Computed properties of NbW2C2N (P3m1)

The starting structure is that of WC (P-6m2), with 1/3 of the W replaced by Nb and 1/3 of the C replaced by N in one ordered arrangement.

We optimised the atoms and lattice with plane-wave LDA in VASP, keeping the symmetry. For comparison we relaxed it with the machine-learned potential PET-OMat-S.

Computing times, on virtual CPUs of a shared server
Method | k-points | One run
LDA (VASP) | 15×15×4 | 3.4 min on 1 CPU
revTPSS (VASP) | 15×15×4 | 5.8 min on 4 CPUs
PET-OMat-S | n/a | under 1 s on 1 CPU
One run is the wall time to compute the 6-atom cell from scratch, at fixed geometry with those k-points, plus any analysis of its bands, orbitals and charges, which differs between methods.

The density of states is a broadened average over interpolated bands, and can be 20% or more from the value at the Fermi level itself. The formation energy's elemental references include diamond-cubic C.

The crystal is trigonal (P3m1). Its primitive cell in JSON:
{"lattice_angstrom": [[-1.4511, 2.5134, 0.0], [-1.4511, -2.5134, 0.0], [0.0, 0.0, 8.4993]], "species": ["C", "C", "N", "Nb", "W", "W"], "fractional": [[0.6667, 0.3333, 0.1731], [0.6667, 0.3333, 0.5032], [0.6667, 0.3333, 0.825], [0.0, 0.0, 0.0005], [0.0, 0.0, 0.334], [0.0, 0.0, 0.6643]]}

Method | Formation energy (eV/atom) | Volume per atom (Å³) | Bulk modulus (GPa) | Density of states at E_F (states/eV per atom)
LDA | −0.608 | 10.33 | n/a | 0.22
PET-OMat-S | −0.441 | 10.80 | 352 | n/a

It has no band gap in LDA, and the states at the Fermi level are mainly W d and Nb d.

At 0 K, PET-OMat-S finds no imaginary vibration in a supercell of 24 atoms.